Crystal record: SrHfAs2O8 (P-3m1)

SrHfAs2O8 was built from SrHfV2O8 (P-3m1) by replacing V by As.

How was it computed?
Our DFT code relaxed the cell in r2SCAN, with our DFT code's soft PAW datasets, plane waves to 500 eV, Gaussian smearing of 0.02 eV. That geometry also served for the hybrid HSE06 (VASP). A copy was also relaxed with PBEsol (our DFT code).

Computing times, on virtual CPUs of a shared AMD EPYC server
Method | k-points | One run
r2SCAN (our DFT code) | 6×6×4 | 34 s on 1 CPU
PBEsol (our DFT code) | 6×6×4 | 19 s on 1 CPU
r2SCAN+D3(BJ) (our DFT code) | 6×6×4 | 32 s on 1 CPU
TM (VASP) | 6×6×4 | not given
HSE06 (VASP) | 3×3×2 | not given
DD-r2SCANH (VASP) | 3×3×2 | not given
HSE06+BSE (VASP) | 5×5×3 | not given
One run is the wall time to compute the 12-atom cell from scratch, at fixed geometry with those k-points, plus any analysis of its bands, orbitals and charges, which differs between methods. One run of DD-r2SCANH (VASP) leaves out the run for its permittivity. The time of a method with +BSE in its name includes its semilocal bands and screening, but not the run whose gap it borrows.

A machine-learned potential finds that this structure, once disturbed, distorts and gains at least 18 meV per atom.

Where are the atoms?
The crystal is trigonal (P-3m1). Its primitive cell in extended XYZ format, in Å:
12
Lattice="5.4554 0 0 -2.7277 4.7245 0 0 0 7.0323" pbc="T T T"
O 0 3.15 6.982
O 2.728 1.575 0.05
O -1.366 3.939 2.2
O 4.094 0.786 4.832
O 0 1.572 2.2
O 2.728 3.153 4.832
O 1.366 3.939 2.2
O 1.361 0.786 4.832
As 0 3.15 1.597
As 2.728 1.575 5.435
Sr 0 0 0
Hf 0 0 3.516

What is known of its stability?
At 0 K, r2SCAN finds it unstable, with imaginary vibration at the zone centre (down to 60i cm⁻¹).

What does the calculation predict?
Property | r2SCAN | HSE06 | PBEsol
Band gap (eV) | 4.56 | 5.72 | 3.74
Formation energy (eV/atom) | −2.363 | n/a | −2.206
Volume per atom (Å³) | 15.10 | n/a | 15.06
Bulk modulus (GPa) | n/a | n/a | 72
Harmonic-mean electron mass (m_e) | 0.506 | n/a | 0.473
Harmonic-mean hole mass (m_e) | 2.29 | n/a | 2.27

In r2SCAN the gap is indirect; the valence edge is mainly O p. The hybrid DD-r2SCANH in the program VASP disagrees on the band gap, giving 7.59 eV. Excitons were added by the Bethe-Salpeter equation (HSE06+BSE, in VASP), on PBEsol bands moved rigidly to the gap of HSE06. In tests, such excitons' binding energies lay up to 35% above those of published calculations. The ions are held still. In a polar crystal their screening weakens the real binding, at times severalfold if it is well under 1 eV. The equation's k-mesh and limited bands can put its refractive index 5% off, or 10% near the absorption edge. HSE06's gap is often 1 to 3 eV too narrow in a wide-gap crystal, and about 1 eV in a thin film, which puts the excitons too low by as much, and an index up to 15% too high. In HSE06+BSE, the lowest direct exciton's binding energy is 0.93 eV, the lowest bright exciton's energy is 4.91 eV and the mean refractive index at 589 nm is 1.87. The binding energy counts from the smallest direct gap, and that exciton is bright.